Relaxed structures: SnSTe

One point defect at a time was put into SnSTe: S vacancy (site 2 of 2); Sn-on-Te antisite (site 2 of 2); H interstitial. The perfect cell has 24 atoms. Its lattice was held, and the atoms relaxed.

SnSTe (C2), relaxed in r2SCAN:
{"group": "C2", "cell": {"a": 13.264, "b": 7.833, "c": 7.851, "beta": 122.31}, "sites": [["S", "4c", 0.0135, 0.1376, 0.2701], ["S", "4c", 0.2332, 0.367, 0.7062], ["Sn", "2a", 0, 0.3594, 0], ["Sn", "2b", 0, 0.3687, 0.5], ["Sn", "4c", 0.2468, 0.1218, 0.4956], ["Te", "4c", 0.0068, 0.6407, 0.7584], ["Te", "4c", 0.2407, 0.8688, 0.7705]]}

SnSTe (C2), relaxed in PBEsol:
{"group": "C2", "cell": {"a": 12.736, "b": 7.786, "c": 7.757, "beta": 121.92}, "sites": [["S", "4c", 0.0082, 0.1346, 0.2699], ["S", "4c", 0.2371, 0.3672, 0.7152], ["Sn", "2a", 0, 0.3467, 0], ["Sn", "2b", 0, 0.3738, 0.5], ["Sn", "4c", 0.2475, 0.1221, 0.4956], ["Te", "4c", 0.0204, 0.6498, 0.7752], ["Te", "4c", 0.2276, 0.866, 0.7664]]}

A neutral S vacancy (site 2 of 2) in SnSTe (C2), 24-atom cell, relaxed in r2SCAN:
23
Lattice="0 -7.8331 0 -7.0687 3.9165 0.0368 -4.6358 0 -12.4274" pbc="T T T"
Sn -11.469 1.455 -12.151
Te -4.725 -5.282 -11.526
S -5.675 -0.754 -10.985
Te -9.008 0.902 -10.515
Sn -7.395 -2.799 -9.194
Te -4.923 0.996 -7.948
S -5.281 -2.974 -7.715
Te -8.684 2.747 -7.697
S -8.338 -1.041 -7.496
Sn -6.145 -4.94 -6.176
Sn -2.575 -6.735 -6.147
Sn -6.115 -1.036 -6.128
S -3.869 -4.996 -4.7
S -6.958 0.943 -4.592
Te -3.712 -1.204 -4.487
Te -7.309 -3.008 -4.333
Sn -4.827 1.09 -3.101
Te -1.858 -2.752 -1.806
S -2.528 -6.673 -1.72
Te -5.785 -1.419 -1.509
S -5.597 -5 -1.439
Sn -3.085 -0.722 -0.163
Sn -3.143 -4.837 -0.043

A neutral S vacancy (site 2 of 2) in SnSTe (C2), 24-atom cell, relaxed in PBEsol:
23
Lattice="0 -7.7864 0 -6.9621 3.8932 0.1385 -4.3848 0 -11.9576" pbc="T T T"
Sn -7.326 -4.857 -11.868
Sn -10.999 1.375 -11.509
Te -4.303 -5.377 -10.957
S -5.343 -0.86 -10.372
Te -8.537 0.97 -9.851
Sn -7.229 -2.744 -8.952
Te -4.89 1.046 -7.766
S -5.149 -2.978 -7.48
Te -8.691 2.777 -7.467
S -8.178 -0.982 -7.261
Sn -2.555 -6.552 -5.946
Sn -6.089 -4.896 -5.939
Sn -5.957 -1.029 -5.88
S -3.8 -4.865 -4.47
Te -3.531 -1.191 -4.281
S -6.864 0.937 -4.33
Te -7.162 -2.975 -4.042
Sn -4.694 1.114 -2.896
Te -1.746 -2.839 -1.755
S -2.372 -6.682 -1.597
Te -5.693 -1.416 -1.488
S -5.419 -4.9 -1.216
Sn -2.995 -0.829 -0.067

A neutral Sn-on-Te antisite (site 2 of 2) in SnSTe (C2), 24-atom cell, relaxed in r2SCAN:
24
Lattice="0 -7.8331 0 -7.0687 3.9165 0.0368 -4.6358 0 -12.4274" pbc="T T T"
Sn -8.133 -4.915 -12.311
Sn -11.602 0.973 -12.311
S -8.97 -2.799 -10.856
S -5.719 -1.077 -10.921
Te -5.697 -4.982 -10.641
Te -9.265 0.89 -10.53
Sn -6.911 -2.712 -9.203
Sn -4.366 -0.097 -8.824
Te -8.514 3.043 -8.043
S -4.775 -2.527 -7.771
S -7.55 -0.576 -7.833
Sn -2.624 -6.318 -6.268
Sn -5.906 -5.041 -6.126
Sn -6.087 -1.108 -5.908
Te -3.528 -0.906 -4.775
S -6.893 0.958 -4.576
Te -7.405 -3.08 -4.482
S -3.881 -4.824 -4.359
Sn -4.756 1.09 -3.008
Te -2.25 -2.931 -1.687
Te -5.974 -1.163 -1.613
S -2.63 1.033 -1.467
S -5.758 2.782 -1.303
Sn -3.58 -0.961 -0.083

A neutral Sn-on-Te antisite (site 2 of 2) in SnSTe (C2), 24-atom cell, relaxed in PBEsol:
24
Lattice="0 -7.7864 0 -6.9621 3.8932 0.1385 -4.3848 0 -11.9576" pbc="T T T"
Sn -11.338 0.974 -11.817
Sn -7.922 -4.889 -11.747
S -5.618 -1.059 -10.486
S -8.861 -2.818 -10.286
Te -5.441 -5.015 -10.148
Te -9.091 0.929 -9.925
Sn -6.704 -2.734 -8.772
Sn -4 0.091 -8.609
Te -8.236 2.863 -7.558
S -4.553 -2.495 -7.405
S -7.515 -0.668 -7.433
Sn -2.404 -6.294 -6.052
Sn -5.546 -4.948 -5.992
Sn -5.829 -1.074 -5.633
Te -3.269 -0.935 -4.483
S -6.665 1.027 -4.417
S -3.578 -4.76 -4.21
Te -7.092 -3.113 -4.199
Sn -4.601 1.094 -2.863
Te -2.361 -2.948 -1.668
Te -5.941 -1.183 -1.542
S -2.533 1.041 -1.32
S -5.711 2.804 -1.275
Sn -3.546 -0.928 0.03

A neutral H interstitial in SnSTe (C2), 24-atom cell, relaxed in r2SCAN:
25
Lattice="0 -7.8331 0 -7.0687 3.9165 0.0368 -4.6358 0 -12.4274" pbc="T T T"
H -5.167 0.21 -11.89
S -5.697 -0.805 -11.179
S -8.905 -2.774 -10.932
Te -5.642 -4.799 -10.819
Te -9.246 1.076 -10.702
Sn -7.215 -3.178 -9.068
Te -4.718 -6.847 -7.987
S -5.048 -2.934 -7.703
S -8.122 -1.184 -7.729
Te -8.422 2.613 -7.658
Sn -2.414 -6.794 -6.181
Sn -5.949 -1.001 -6.203
Sn -5.882 -4.927 -6.118
S -3.678 -5 -4.712
Te -3.501 -1.156 -4.612
S -6.799 0.991 -4.639
Te -7.152 -2.927 -4.381
Sn -4.684 1.022 -3.129
Te -2.201 -2.849 -1.868
S -2.551 -6.756 -1.62
S -5.636 -4.956 -1.587
Te -5.93 -1.138 -1.549
Sn -3.423 -4.822 -0.091
Sn -3.419 -0.877 -0.106
Sn -6.918 1.157 -0.085

A neutral H interstitial in SnSTe (C2), 24-atom cell, relaxed in PBEsol:
25
Lattice="0 -7.7864 0 -6.9621 3.8932 0.1385 -4.3848 0 -11.9576" pbc="T T T"
H -4.981 0.25 -11.272
S -5.415 -0.866 -10.604
S -8.697 -2.787 -10.518
Te -5.289 -4.838 -10.292
Te -8.828 0.986 -10.106
Sn -7.025 -3.148 -8.695
Te -4.611 -6.785 -7.773
S -4.841 -2.857 -7.429
S -7.94 -1.107 -7.404
Te -8.38 2.585 -7.385
Sn -2.294 -6.629 -5.941
Sn -5.729 -4.88 -5.88
Sn -5.787 -0.975 -5.907
S -3.545 -4.907 -4.459
Te -3.25 -1.195 -4.378
S -6.693 1.001 -4.404
Te -6.9 -2.905 -4.031
Sn -4.558 1.007 -2.963
Te -2.157 -2.873 -1.895
S -2.39 -6.713 -1.55
S -5.527 -4.898 -1.468
Te -5.889 -1.202 -1.488
Sn -3.301 -0.913 -0.095
Sn -3.343 -4.829 -0.018
Sn -6.775 1.172 0.037
